Tetragonal Li3Ni2O2F3 from first principles

The starting structure is Materials Project mp-753703.

VASP relaxed the atoms and the lattice in PBE+U, with PBE PAW potentials (Li_sv, O, F, Ni_pv), a 520 eV cutoff, Gaussian smearing of 0.05 eV, U = 6.2 eV on Ni d and 8×4×8 k-points along the computed cell's own vectors. r2SCAN was run once at that geometry, with no U, from the same starting spins. The spins are collinear and spin–orbit coupling is left out, so no moment has an orbital part. An atom's moment is the part within a sphere round it, so the atoms' moments needn't add up to the cell's. In a test, such moments on V to Ni lay typically 0.2 to 0.4 μB from measured ordered moments. In a test, a search of spin orders like the one below ended with antiparallel spins for three in four known antiferromagnets, and with parallel ones for seven in eight ferromagnets.

Computing times, on virtual CPUs of a shared server
Method | k-points | Work | Runs | Total CPU time
PBE+U (VASP) | 8×4×8 | 1 cell of 20 atoms, relaxed | 8 | 5.5 h
r2SCAN (VASP) | 8×4×8 | 1 cell of 20 atoms, fixed geometry | 1 | 2.3 h
A total includes any relaxation, mostly from another method's geometry, and further runs for band edges, spin states, other properties or references, whose cells and meshes can differ.

The PBE+U formation energy is against the pure elements, each relaxed by the same method but with no U on Ni. It includes the fitted corrections of Wang et al. (2021) that the Materials Project uses: −0.687 eV for each O, −0.462 eV for each F and −2.541 eV for each Ni. In a test on known compounds, such values lay typically 0.05 eV per atom from measured enthalpies, and over 0.18 in one case of ten. It doesn't show whether the crystal is stable against other compounds.

The crystal is tetragonal (I4/mmm). Its 20-atom cell in fractional coordinates:
a, b, c = 2.932, 5.865, 10.547 Å; α, β, γ = 97.99°, 82.01°, 90°
Li 0.5 0.25 0
Li 0.9018 0.0491 0.1964
Li 0.0982 0.4509 0.8036
Li 0.5 0.75 0
Li 0.9018 0.5491 0.1964
Li 0.0982 0.9509 0.8036
O 0.198 0.401 0.6041
O 0.802 0.099 0.3959
O 0.198 0.901 0.6041
O 0.802 0.599 0.3959
F 0 0 0
F 0.4046 0.2977 0.1907
F 0.5954 0.2023 0.8093
F 0 0.5 0
F 0.4046 0.7977 0.1907
F 0.5954 0.7023 0.8093
Ni 0.7 0.15 0.6
Ni 0.3 0.35 0.4
Ni 0.7 0.65 0.6
Ni 0.3 0.85 0.4

Spin moments in μB, in the same order of atoms:
PBE+U: 0.00 0.00 0.00 0.00 0.00 0.00 0.04 0.04 −0.04 −0.04 0.00 0.02 0.02 0.00 −0.02 −0.02 1.76 1.76 −1.76 −1.76
r2SCAN: 0.00 0.00 0.00 0.00 0.00 0.00 0.06 0.06 −0.06 −0.06 0.00 0.02 0.02 0.00 −0.02 −0.02 1.62 1.62 −1.62 −1.62

Property | Method and value
Net spin moment of the 20-atom cell | PBE+U gives 0.00 μB, r2SCAN gives 0.00 μB
Formation energy | PBE+U gives −2.378 eV/atom
Volume | PBE+U gives 8.89 Å³ per atom

In PBE+U the state given has antiparallel spins that cancel, and a gap at the computed k-points. Its spins started with sizes of 3 μB on Ni. The cell was doubled to hold this order. The crystal was first relaxed from a start with parallel spins, and two other patterns of signs were then tried at that geometry. The lower lay 54 meV per atom of Ni below the first state, so it was relaxed in its turn and is the one given. The first had parallel spins, with a net moment of 8.00 μB for this cell. An order that wasn't tried may lie lower. The relaxation kept the symmetry of the atoms and their starting spins. Any distortions of under 0.02 Å were then averaged out.